Relaxed structures: MoReS4

Sheets with different numbers of (001) layers were taken from layered MoReS4, stacked as in the bulk. Indices refer to the conventional cell of the ordered crystal (Pm). On the hexagonal axes of the simpler crystal in which Mo and Re aren't told apart, (001) is of the type {0001}. Each sheet stands free in vacuum, and its atoms and in-plane lattice relaxed.

MoReS4 (Pm), relaxed in r2SCAN+rVV10 (VASP):
{"group": "Pm", "cell": {"a": 5.529, "b": 3.151, "c": 6.426, "beta": 106.56}, "sites": [["Mo", "1b", 0.5189, 0.5, 0.0013], ["Re", "1a", 0.9806, 0, 0.0001], ["S", "1a", 0.5801, 0, 0.739], ["S", "1a", 0.7542, 0, 0.2625], ["S", "1b", 0.0871, 0.5, 0.7577], ["S", "1b", 0.2471, 0.5, 0.2433]]}

MoReS4 (Pm), relaxed in vdW-DF-cx (SIESTA):
{"group": "Pm", "cell": {"a": 5.484, "b": 3.128, "c": 6.32, "beta": 106.83}, "sites": [["Mo", "1b", 0.5185, 0.5, 0.0014], ["Re", "1a", 0.9803, 0, 0.0001], ["S", "1a", 0.5759, 0, 0.7288], ["S", "1a", 0.7583, 0, 0.2726], ["S", "1b", 0.0839, 0.5, 0.7482], ["S", "1b", 0.2511, 0.5, 0.2529]]}

A sheet of MoReS4 (Pm), 1 layer, relaxed in vdW-DF-cx (SIESTA):
6
Lattice="3.1098 0 0 0 5.4947 0 0 0 16.2724" pbc="T T F"
S 0 3.661 6.477
S 1.555 0.925 6.617
Mo 1.555 2.86 8.136
Re 0 5.367 8.136
S 1.555 0.925 9.655
S 0 3.661 9.795

A sheet of MoReS4 (Pm), 2 layers, relaxed in r2SCAN+rVV10 (VASP):
12
Lattice="3.1457 0 0 0 5.5307 0 0 0 22.2779" pbc="T T F"
S 0 3.689 6.427
S 1.573 0.929 6.555
Mo 1.573 2.877 8.043
Re 0 5.419 8.046
S 1.573 0.931 9.541
S 0 3.69 9.664
S 0 5.518 12.616
S 1.573 2.751 12.738
Re 0 1.715 14.236
Mo 1.573 4.7 14.23
S 1.573 2.756 15.725
S 0 5.513 15.847

A sheet of MoReS4 (Pm), 2 layers, relaxed in vdW-DF-cx (SIESTA):
12
Lattice="3.1201 0 0 0 5.4874 0 0 0 22.2779" pbc="T T F"
S 0 3.652 6.465
S 1.56 0.916 6.598
Mo 1.56 2.847 8.115
Re 0 5.364 8.12
S 1.56 0.919 9.644
S 0 3.652 9.771
S 0 5.484 12.51
S 1.56 2.739 12.633
Re 0 1.708 14.163
Mo 1.56 4.669 14.158
S 1.56 2.744 15.683
S 0 5.478 15.809
